Relaxed structures: Sc2InAlN4

A uniaxial stress strained Sc2InAlN4 along [0001]. Positive strain is tensile. The atoms and the rest of the lattice relaxed, so that the only stress is the imposed one.

Sc2InAlN4 (R-3m), -2% uniaxial strain along [0001], relaxed in PBEsol (VASP):
{"group": "R-3m", "cell": {"a": 3.157, "c": 29.757}, "sites": [["Al", "3a", 0, 0, 0], ["In", "3b", 0, 0, 0.5], ["N", "6c", 0, 0, 0.1209], ["N", "6c", 0, 0, 0.3703], ["Sc", "6c", 0, 0, 0.2537]]}

Sc2InAlN4 (R-3m), -1% uniaxial strain along [0001], relaxed in PBEsol (VASP):
{"group": "R-3m", "cell": {"a": 3.151, "c": 30.061}, "sites": [["Al", "3a", 0, 0, 0], ["In", "3b", 0, 0, 0.5], ["N", "6c", 0, 0, 0.1209], ["N", "6c", 0, 0, 0.3703], ["Sc", "6c", 0, 0, 0.2537]]}

Sc2InAlN4 (R-3m), +1% uniaxial strain along [0001], relaxed in PBEsol (VASP):
{"group": "R-3m", "cell": {"a": 3.139, "c": 30.668}, "sites": [["Al", "3a", 0, 0, 0], ["In", "3b", 0, 0, 0.5], ["N", "6c", 0, 0, 0.1209], ["N", "6c", 0, 0, 0.3703], ["Sc", "6c", 0, 0, 0.2537]]}

Sc2InAlN4 (R-3m), +2% uniaxial strain along [0001], relaxed in PBEsol (VASP):
{"group": "R-3m", "cell": {"a": 3.134, "c": 30.972}, "sites": [["Al", "3a", 0, 0, 0], ["In", "3b", 0, 0, 0.5], ["N", "6c", 0, 0, 0.1209], ["N", "6c", 0, 0, 0.3703], ["Sc", "6c", 0, 0, 0.2537]]}

Sc2InAlN4 (R-3m), +2% uniaxial strain along [0001], other dimensions held, relaxed in PBEsol (VASP):
{"group": "R-3m", "cell": {"a": 3.145, "c": 30.972}, "sites": [["Al", "3a", 0, 0, 0], ["In", "3b", 0, 0, 0.5], ["N", "6c", 0, 0, 0.1209], ["N", "6c", 0, 0, 0.3703], ["Sc", "6c", 0, 0, 0.2537]]}
